K2NaAsCl6 (Fm-3m)

K2NaAsCl6 was derived from K2CuSbBr6 (Fm-3m) by replacing Br by Cl, then replacing Sb by As, then replacing Cu by Na.

VASP relaxed the cell in r2SCAN, with PBE PAW potentials (Na_pv, Cl, K_sv, As), a 520 eV cutoff, Gaussian smearing of 0.02 eV. A copy was also relaxed with PBEsol (Quantum ESPRESSO) and the machine-learned potential SevenNet-l3i5.

Computing times, on virtual CPUs of a shared server
Method | k-points | One run
r2SCAN (VASP) | 5×5×5 | not given
r2SCAN (GPAW) | 5×5×5 | 4 min on 2 CPUs
PBEsol (Quantum ESPRESSO) | 5×5×5 | not given
SevenNet-l3i5 | n/a | under 1 s on 1 CPU
One run is the wall time to compute the 10-atom cell from scratch, at fixed geometry with those k-points, plus any analysis of its bands, orbitals and charges, which differs between methods.

A machine-learned potential finds that this structure, once disturbed, distorts and gains at least 31 meV per atom.

The crystal is cubic (Fm-3m). Its primitive cell in POSCAR format:
K2NaAsCl6
1.0
0 5.1505 5.1505
5.1505 0 5.1505
5.1505 5.1505 0
K Na Cl As
2 1 6 1
Direct
0.25 0.25 0.25
0.75 0.75 0.75
0 0 0
0.2593 0.7407 0.7407
0.7407 0.7407 0.2593
0.7407 0.2593 0.2593
0.7407 0.2593 0.7407
0.2593 0.7407 0.2593
0.2593 0.2593 0.7407
0.5 0.5 0.5

Na has 6 Cl at 2.67 Å; As has 6 Cl at 2.48 Å.

Property | Method and value
Band gap (eV) | r2SCAN gives 3.40, PBEsol gives 3.02
Formation energy (eV/atom) | r2SCAN gives −1.605, PBEsol gives −1.456, SevenNet-l3i5 gives −1.450
Volume per atom (Å³) | r2SCAN gives 27.33, PBEsol gives 27.18, SevenNet-l3i5 gives 28.73
Harmonic-mean electron mass (m_e) | r2SCAN gives 0.563
Harmonic-mean hole mass (m_e) | r2SCAN gives 2.31

In r2SCAN the gap is indirect; the valence edge is mainly Cl p and As s; the conduction edge is mainly As p.

At 0 K, SevenNet-l3i5 finds it unstable, with imaginary vibration at the zone centre (down to 59i cm⁻¹).